Crystal record: Ca3ScTi2O9 (P-3m1)

Ca3ScTi2O9 was modelled from Ba3ScTi2O9 (P-3m1) by replacing Ba by Ca.

Method
We optimised the atoms and lattice with plane-wave r2SCAN in our DFT code, keeping the symmetry. For comparison we relaxed it with the hybrid HSE06 (our DFT code), the machine-learned potential SevenNet-0 and rMS-RPBEl (VASP).

Computing times, on virtual CPUs of a shared AMD EPYC server
Method | k-points | One run
r2SCAN (our DFT code) | 6×6×4 | 39 s on 1 CPU
r2SCAN (VASP) | 6×6×4 | not given
rMS-RPBEl (VASP) | 6×6×4 | not given
r2SCAN (our DFT code, second run) | 6×6×4 | 33 s on 1 CPU
HSE06 (our DFT code) | 6×6×4 | 44 s on 4 CPUs
SevenNet-0 | n/a | under 1 s on 1 CPU
One run is the wall time to compute the 15-atom cell from scratch, at fixed geometry with those k-points, plus any analysis of its bands, orbitals and charges, which differs between methods.

A machine-learned potential finds that this structure, once disturbed, distorts and gains at least 59 meV per atom. HSE06 tends to make a metal's bands too wide and its moments too large, so a GGA is often nearer to measurement. rMS-RPBEl is a regularised meta-GGA “made simple”, meant for molecules on metals. The density of states is a broadened average over interpolated bands, and can be 20% or more from the value at the Fermi level itself.

Structure
data_Ca3ScTi2O9
_symmetry_space_group_name_H-M 'P-3m1'
_symmetry_Int_Tables_number 164
_cell_length_a 5.526
_cell_length_b 5.526
_cell_length_c 6.868
_cell_angle_alpha 90
_cell_angle_beta 90
_cell_angle_gamma 120
loop_
_atom_site_label
_atom_site_fract_x
_atom_site_fract_y
_atom_site_fract_z
O1 0 0.5 0
O2 0.3374 0.1687 0.3201
Sc1 0 0 0.5
Ti1 0.6667 0.3333 0.173
Ca1 0 0 0
Ca2 0.3333 0.6667 0.2976

Properties
Method | Formation energy (eV/atom) | Volume per atom (Å³) | Density of states within 0.4 eV of E_F (states/eV per atom)
r2SCAN | −3.235 | 12.11 | 0.39
HSE06 | −3.032 | 12.06 | 0.31
SevenNet-0 | −3.013 | 12.53 | n/a
rMS-RPBEl | −2.848 | 12.57 | 0.39

It has no band gap in r2SCAN, and the states at the Fermi level are mainly O p. It has none in HSE06 either.

Stability
At 0 K, PBEsol in our DFT code finds it unstable, with imaginary vibration at the zone centre (down to 164i cm⁻¹).